Relaxed structures: LiNbTe2

In LiNbTe2, every Nb atom was replaced by V or Ta. Each began in the structure of LiNbTe2, and the atoms and the lattice relaxed within its symmetry.

LiNbTe2 (P63/mmc), relaxed in optB88-vdW (VASP):
{"group": "P6_3/mmc", "cell": {"a": 3.806, "c": 14.743}, "sites": [["Li", "2a", 0, 0, 0], ["Nb", "2b", 0, 0, 0.25], ["Te", "4f", "1/3", "2/3", 0.1283]]}

LiNbTe2 (P63/mmc), relaxed in r2SCAN (GPAW):
{"group": "P6_3/mmc", "cell": {"a": 3.787, "c": 14.783}, "sites": [["Li", "2a", 0, 0, 0], ["Nb", "2b", 0, 0, 0.25], ["Te", "4f", "1/3", "2/3", 0.1303]]}

LiNbTe2 (P63/mmc), relaxed in WC (SIESTA):
{"group": "P6_3/mmc", "cell": {"a": 3.764, "c": 14.789}, "sites": [["Li", "2a", 0, 0, 0], ["Nb", "2b", 0, 0, 0.25], ["Te", "4f", "1/3", "2/3", 0.1291]]}

LiVTe2 (P63/mmc), relaxed in optB88-vdW (VASP):
{"group": "P6_3/mmc", "cell": {"a": 3.719, "c": 14.595}, "sites": [["Li", "2a", 0, 0, 0], ["Te", "4f", "1/3", "2/3", 0.1342], ["V", "2b", 0, 0, 0.25]]}

LiVTe2 (P63/mmc), relaxed in r2SCAN (GPAW):
{"group": "P6_3/mmc", "cell": {"a": 3.71, "c": 14.62}, "sites": [["Li", "2a", 0, 0, 0], ["Te", "4f", "1/3", "2/3", 0.1358], ["V", "2b", 0, 0, 0.25]]}

LiTaTe2 (P63/mmc), relaxed in optB88-vdW (VASP):
{"group": "P6_3/mmc", "cell": {"a": 3.786, "c": 14.778}, "sites": [["Li", "2a", 0, 0, 0], ["Ta", "2b", 0, 0, 0.25], ["Te", "4f", "1/3", "2/3", 0.1288]]}

LiTaTe2 (P63/mmc), relaxed in r2SCAN (GPAW):
{"group": "P6_3/mmc", "cell": {"a": 3.77, "c": 14.817}, "sites": [["Li", "2a", 0, 0, 0], ["Ta", "2b", 0, 0, 0.25], ["Te", "4f", "1/3", "2/3", 0.1307]]}

LiTaTe2 (P63/mmc), relaxed in WC (SIESTA):
{"group": "P6_3/mmc", "cell": {"a": 3.742, "c": 14.823}, "sites": [["Li", "2a", 0, 0, 0], ["Ta", "2b", 0, 0, 0.25], ["Te", "4f", "1/3", "2/3", 0.1294]]}

LiVTe2 (P63/mmc), held on the lattice of LiNbTe2, relaxed in PBEsol (GPAW):
{"group": "P6_3/mmc", "cell": {"a": 3.716, "c": 14.729}, "sites": [["Li", "2a", 0, 0, 0], ["Te", "4f", "1/3", "2/3", 0.1373], ["V", "2b", 0, 0, 0.25]]}

LiVTe2 (P63/mmc), held on the lattice of LiNbTe2, relaxed in optB88-vdW (VASP):
{"group": "P6_3/mmc", "cell": {"a": 3.806, "c": 14.742}, "sites": [["Li", "2a", 0, 0, 0], ["Te", "4f", "1/3", "2/3", 0.1358], ["V", "2b", 0, 0, 0.25]]}

LiVTe2 (P63/mmc), held on the lattice of LiNbTe2, relaxed in r2SCAN (GPAW):
{"group": "P6_3/mmc", "cell": {"a": 3.787, "c": 14.781}, "sites": [["Li", "2a", 0, 0, 0], ["Te", "4f", "1/3", "2/3", 0.1374], ["V", "2b", 0, 0, 0.25]]}
